Relaxed structures: Mo2S3Se

One point defect at a time was put into Mo2S3Se: S vacancy (site 1 of 3); Se interstitial. The perfect cell has 36 atoms. Its lattice was held, and the atoms relaxed.

Mo2S3Se (P-3m1), relaxed in r2SCAN+D3(BJ) (VASP):
{"group": "P-3m1", "cell": {"a": 3.201, "c": 24.991}, "sites": [["Mo", "2d", "1/3", "2/3", 0.3772], ["Mo", "2d", "1/3", "2/3", 0.8779], ["S", "2d", "1/3", "2/3", 0.0608], ["S", "2d", "1/3", "2/3", 0.5611], ["S", "2d", "1/3", "2/3", 0.6846], ["Se", "2d", "1/3", "2/3", 0.1903]]}

A neutral S vacancy (site 1 of 3) in Mo2S3Se (P-3m1), 36-atom cell, relaxed in r2SCAN+D3(BJ) (VASP):
{"group": "P31m", "cell": {"a": 5.544, "c": 24.991}, "sites": [["Mo", "1a", 0, 0, 0.3771], ["Mo", "1a", 0, 0, 0.8775], ["Mo", "2b", "1/3", "2/3", 0.3772], ["Mo", "2b", "1/3", "2/3", 0.8773], ["Mo", "3c", 0, 0.3333, 0.1215], ["Mo", "3c", 0, 0.3356, 0.6236], ["S", "1a", 0, 0, 0.0603], ["S", "1a", 0, 0, 0.5646], ["S", "2b", "1/3", "2/3", 0.0603], ["S", "2b", "1/3", "2/3", 0.5613], ["S", "2b", "1/3", "2/3", 0.6854], ["S", "3c", 0, 0.3331, 0.439], ["S", "3c", 0, 0.3334, 0.3154], ["S", "3c", 0, 0.3335, 0.9386], ["Se", "1a", 0, 0, 0.1897], ["Se", "2b", "1/3", "2/3", 0.1897], ["Se", "3c", 0, 0.3328, 0.8092]]}

A neutral S vacancy (site 1 of 3) in Mo2S3Se (P-3m1), 36-atom cell, relaxed in PBE+D3(BJ) (VASP):
{"group": "P31m", "cell": {"a": 5.506, "c": 24.473}, "sites": [["Mo", "1a", 0, 0, 0.3768], ["Mo", "1a", 0, 0, 0.8781], ["Mo", "2b", "1/3", "2/3", 0.3769], ["Mo", "2b", "1/3", "2/3", 0.8779], ["Mo", "3c", 0, 0.3333, 0.1213], ["Mo", "3c", 0, 0.3349, 0.6237], ["S", "1a", 0, 0, 0.0583], ["S", "1a", 0, 0, 0.5627], ["S", "2b", "1/3", "2/3", 0.0583], ["S", "2b", "1/3", "2/3", 0.5599], ["S", "2b", "1/3", "2/3", 0.6873], ["S", "3c", 0, 0.333, 0.4405], ["S", "3c", 0, 0.3335, 0.3133], ["S", "3c", 0, 0.3336, 0.9409], ["Se", "1a", 0, 0, 0.1917], ["Se", "2b", "1/3", "2/3", 0.1917], ["Se", "3c", 0, 0.3327, 0.8075]]}

A neutral Se interstitial in Mo2S3Se (P-3m1), 36-atom cell, relaxed in r2SCAN+D3(BJ) (VASP):
37
Lattice="4.8014 2.7721 0 0 -5.5442 0 0 0 -24.9911" pbc="T T T"
S 0.318 -0.177 -24.06
S 3.521 -0.174 -24.06
S 1.928 -2.953 -24.029
Mo 0.291 -3.884 -22.541
Mo 1.916 -1.069 -22.541
Mo 3.555 1.652 -22.53
Se 1.929 -2.953 -20.913
Se 0.325 -0.158 -20.811
Se 3.508 -0.189 -20.811
Se 1.06 -2.451 -18.536
S 3.728 -2.128 -16.567
S 2.114 0.621 -16.567
S 0.54 -2.151 -16.446
Mo 0.526 -4.043 -14.989
Mo 2.171 -1.193 -14.989
Mo 3.678 1.582 -15.014
S 0.516 -2.137 -13.502
S 3.724 -2.15 -13.451
S 2.131 0.635 -13.451
S 0.44 -3.94 -10.74
S 2.039 -1.17 -10.74
S 3.642 1.602 -10.738
Mo 0.438 -2.092 -9.207
Mo 3.639 -2.092 -9.208
Mo 2.038 0.68 -9.208
S 0.436 -3.939 -7.676
S 2.037 -1.167 -7.676
S 3.636 1.605 -7.676
Se 0.377 -2.057 -4.878
Se 3.578 -2.057 -4.877
Se 1.978 0.715 -4.877
Mo 0.375 -3.904 -3.184
Mo 1.976 -1.132 -3.184
Mo 3.577 1.64 -3.184
S 0.374 -2.056 -1.672
S 3.574 -2.055 -1.672
S 1.973 0.718 -1.672

A neutral Se interstitial in Mo2S3Se (P-3m1), 36-atom cell, relaxed in PBE+D3(BJ) (VASP):
37
Lattice="4.7687 2.7532 0 0 -5.5064 0 0 0 -24.4728" pbc="T T T"
S 1.98 -2.97 -23.602
S 0.378 -0.212 -23.646
S 3.559 -0.209 -23.646
Mo 0.343 -3.898 -22.119
Mo 1.966 -1.088 -22.119
Mo 3.608 1.597 -22.106
Se 1.987 -2.974 -20.492
Se 0.391 -0.193 -20.357
Se 3.55 -0.229 -20.357
Se 1.113 -2.469 -18.225
S 3.626 -2.067 -16.266
S 2.021 0.66 -16.266
S 0.453 -2.088 -16.128
Mo 0.448 -3.971 -14.673
Mo 2.08 -1.143 -14.673
Mo 3.575 1.616 -14.7
S 0.436 -2.079 -13.174
S 3.624 -2.092 -13.124
S 2.042 0.674 -13.124
S 0.416 -3.901 -10.542
S 2.004 -1.15 -10.542
S 3.598 1.602 -10.54
Mo 0.417 -2.067 -8.998
Mo 3.594 -2.067 -9
Mo 2.005 0.687 -9
S 0.414 -3.903 -7.457
S 2.005 -1.148 -7.457
S 3.595 1.604 -7.457
Se 0.397 -2.056 -4.801
Se 3.576 -2.056 -4.801
Se 1.987 0.697 -4.801
Mo 0.396 -3.891 -3.088
Mo 1.986 -1.138 -3.088
Mo 3.576 1.615 -3.087
S 0.397 -2.056 -1.571
S 3.573 -2.055 -1.572
S 1.985 0.699 -1.572
